Relaxed structures: FeCo5

Shear strain was applied to FeCo5 between [001] and [010]. The strain is the decrease of the right angle between them, in hundredths of a radian. Indices refer to the conventional cell of the ordered crystal (Cm). On the hexagonal axes of the simpler crystal in which Fe and Co aren't told apart, [001] is of the type <10-11> and [010] is of the type <11-20>. Only the atoms relaxed in the strained cells.

FeCo5 (Cm), +1.8% shear strain between [001] and [010], spin-polarized, relaxed in PBEsol (VASP):
6
Lattice="-0.0221 -2.4576 0 -1.1906 1.218 -4.3725 5.8464 0.0526 0.0006" pbc="T T T"
Co 0.013 0.013 -4.111
Co 1.887 -1.216 -3.166
Co 4.264 -1.187 -2.697
Fe 0.346 -0.01 -1.696
Co 2.769 0.036 -1.207
Co 4.623 -1.197 -0.239

FeCo5 (Cm), +3.6% shear strain between [001] and [010], spin-polarized, relaxed in PBEsol (VASP):
6
Lattice="-0.0442 -2.4576 0 -1.1795 1.2072 -4.3725 5.8464 0.1052 0.0006" pbc="T T T"
Co 0.011 0.027 -4.109
Co 1.878 -1.204 -3.169
Co 4.251 -1.144 -2.695
Fe 0.348 -0.023 -1.697
Co 2.768 0.073 -1.205
Co 4.612 -1.165 -0.241

FeCo5 (Cm), +5.4% shear strain between [001] and [010], spin-polarized, relaxed in PBEsol (VASP):
6
Lattice="-0.0664 -2.4576 0 -1.1685 1.1964 -4.3725 5.8464 0.1578 0.0006" pbc="T T T"
Co 0.009 0.042 -4.105
Co 1.869 -1.192 -3.173
Co 4.237 -1.102 -2.692
Fe 0.351 -0.035 -1.698
Co 2.766 0.11 -1.203
Co 4.602 -1.133 -0.244
